Crystal record: ZrSiN2 (Pmmn)

ZrSiN2 was derived from ZrTiN2 (Pmmn; itself made from TiN by substitution) by replacing Ti by Si.

VASP relaxed the cell in PBE, with PBE PAW potentials (N, Si, Zr_sv), a 520 eV cutoff, Gaussian smearing of 0.1 eV. A copy was also relaxed with the machine-learned potential PET-OMat-S.

Computing times, on virtual CPUs of a shared server
Method | k-points | One run
PBE (VASP) | 13×9×7 | 2.6 min on 1 CPU
PET-OMat-S | n/a | under 1 s on 1 CPU
One run is the wall time to compute the 8-atom cell from scratch, at fixed geometry with those k-points, plus any analysis of its bands, orbitals and charges, which differs between methods.

A machine-learned potential finds that this structure, once disturbed, distorts and gains at least 112 meV per atom. The density of states is a broadened average over interpolated bands, and can be 20% or more from the value at the Fermi level itself.

The crystal is orthorhombic (Pmmn). Its primitive cell in POSCAR format:
ZrSiN2
1.0
2.7931 0 0
0 4.4819 0
0 0 6.4457
N Si Zr
4 2 2
Direct
0 0.5 0.4185
0 0.5 0.8063
0.5 0 0.1937
0.5 0 0.5815
0 0 0.3853
0.5 0.5 0.6147
0 0 0.8832
0.5 0.5 0.1168

Property | PBE | PET-OMat-S
Formation energy (eV/atom) | −0.767 | −0.814
Volume per atom (Å³) | 10.09 | 10.10
Density of states at E_F (states/eV per atom) | 0.22 | n/a

It has no band gap in PBE, and the states at the Fermi level are mainly Zr d.

At 0 K, PET-OMat-S finds it unstable, with imaginary vibration at the zone centre (down to 447i cm⁻¹).